Relaxed structures: NbTiN2

In NbTiN2, a fraction x of the N atoms was replaced by C. Every composition used one cell of 8 atoms with 4 of these sites, and the atoms and the lattice relaxed.

Nb2Ti2CN3 (I4/mmm), relaxed in PBEsol (VASP):
{"group": "I4/mmm", "cell": {"a": 4.319, "c": 8.654}, "sites": [["C", "2a", 0, 0, 0], ["N", "2b", 0, 0, 0.5], ["N", "4d", 0, 0.5, 0.25], ["Nb", "4e", 0, 0, 0.2443], ["Ti", "4c", 0, 0.5, 0]]}

Nb2Ti2CN3 (I4/mmm), relaxed in r2SCAN (VASP):
{"group": "I4/mmm", "cell": {"a": 4.352, "c": 8.73}, "sites": [["C", "2a", 0, 0, 0], ["N", "2b", 0, 0, 0.5], ["N", "4d", 0, 0.5, 0.25], ["Nb", "4e", 0, 0, 0.2412], ["Ti", "4c", 0, 0.5, 0]]}

NbTiCN (I-4m2), relaxed in PBEsol (VASP):
{"group": "I-4m2", "cell": {"a": 4.337, "c": 8.709}, "sites": [["C", "2b", 0, 0, 0.5], ["C", "2c", 0, 0.5, 0.25], ["N", "2a", 0, 0, 0], ["N", "2d", 0, 0.5, 0.75], ["Nb", "4e", 0, 0, 0.2561], ["Ti", "4f", 0, 0.5, 0.0049]]}

NbTiCN (I-4m2), relaxed in r2SCAN (VASP):
{"group": "I-4m2", "cell": {"a": 4.368, "c": 8.797}, "sites": [["C", "2b", 0, 0, 0.5], ["C", "2c", 0, 0.5, 0.25], ["N", "2a", 0, 0, 0], ["N", "2d", 0, 0.5, 0.75], ["Nb", "4e", 0, 0, 0.2595], ["Ti", "4f", 0, 0.5, 0.0064]]}

Nb2Ti2C3N (I4/mmm), relaxed in PBEsol (VASP):
{"group": "I4/mmm", "cell": {"a": 4.363, "c": 8.726}, "sites": [["C", "2b", 0, 0, 0.5], ["C", "4d", 0, 0.5, 0.25], ["N", "2a", 0, 0, 0], ["Nb", "4e", 0, 0, 0.256], ["Ti", "4c", 0, 0.5, 0]]}

Nb2Ti2C3N (I4/mmm), relaxed in r2SCAN (VASP):
{"group": "I4/mmm", "cell": {"a": 4.392, "c": 8.814}, "sites": [["C", "2b", 0, 0, 0.5], ["C", "4d", 0, 0.5, 0.25], ["N", "2a", 0, 0, 0], ["Nb", "4e", 0, 0, 0.2587], ["Ti", "4c", 0, 0.5, 0]]}
